Relaxed structures: NiAg7

In NiAg7, a fraction x of the Ni atoms was replaced by Co. Every composition used one cell of 16 atoms with 2 of these sites, and the atoms and the lattice relaxed.

NiAg7 (Fmmm), relaxed in PBEsol:
{"group": "Fmmm", "cell": {"a": 5.652, "b": 5.656, "c": 15.865}, "sites": [["Ag", "4a", 0, 0, 0], ["Ag", "8i", 0, 0, 0.25], ["Ag", "16j", 0.25, 0.25, 0.1199], ["Ni", "4b", 0, 0, 0.5]]}

CoAg7 (Fmmm), spin-polarized, relaxed in PBEsol:
{"group": "Fmmm", "cell": {"a": 5.721, "b": 5.739, "c": 15.583}, "sites": [["Ag", "4a", 0, 0, 0], ["Ag", "8i", 0, 0, 0.2499], ["Ag", "16j", 0.25, 0.25, 0.1203], ["Co", "4b", 0, 0, 0.5]]}
